Crystal record: Ba3Au (Cmcm)

The starting structure is a calculated one from the Alexandria database (agm002369017).

How was it computed?
The geometry is from r2SCAN (our DFT code, 500 eV cutoff) under symmetry constraints. Single-point runs followed with the hybrid HSE06 (our DFT code). Values from PBEsol (our DFT code) and the machine-learned potential PET-OMAD-S follow a separate relaxation.

Computing times, on virtual CPUs of a shared AMD EPYC server
Method | k-points | One run
r2SCAN (our DFT code) | 10×10×4 | 1.9 min on 2 CPUs
r2SCAN (VASP) | 10×10×4 | not given
PBEsol (our DFT code) | 10×10×4 | 1.9 min on 1 CPU
r2SCAN+rVV10 (our DFT code) | 10×10×4 | 69 s on 2 CPUs
TM (VASP) | 10×10×4 | not given
HSE06 (our DFT code) | 10×10×4 | 2.2 min on 16 CPUs
PET-OMAD-S | n/a | under 1 s on 1 CPU
One run is the wall time to compute the 8-atom cell from scratch, at fixed geometry with those k-points, plus any analysis of its bands, orbitals and charges, which differs between methods.

HSE06 tends to make a metal's bands too wide and its moments too large, so a GGA is often nearer to measurement. The density of states is a broadened average over interpolated bands, and can be 20% or more from the value at the Fermi level itself.

Where are the atoms?
The crystal is orthorhombic (Cmcm). Its primitive cell in extended XYZ format, in Å:
8
Lattice="2.2039 -7.5589 0 2.2039 7.5589 0 0 0 11.7997" pbc="T T T"
Ba 2.204 -6.082 2.95
Ba 2.204 6.082 8.85
Ba 2.204 -2.15 0.922
Ba 2.204 2.15 10.877
Ba 2.204 2.15 6.822
Ba 2.204 -2.15 4.977
Au 2.204 3.89 2.95
Au 2.204 -3.89 8.85

What does the calculation predict?
Method | Formation energy (eV/atom) | Volume per atom (Å³) | Density of states at E_F (states/eV per atom) | Highest phonon at Γ (cm⁻¹)
r2SCAN | −0.405 | 49.14 | 1.23 | n/a
HSE06 | n/a | n/a | 1.09 | n/a
PBEsol | −0.369 | 44.53 | 1.22 | 88
PET-OMAD-S | −0.328 | 43.98 | n/a | 85

It has no band gap in r2SCAN. It has none in HSE06 either.

What is known of its stability?
At 0 K, PBEsol finds a vibration that is very soft or unstable.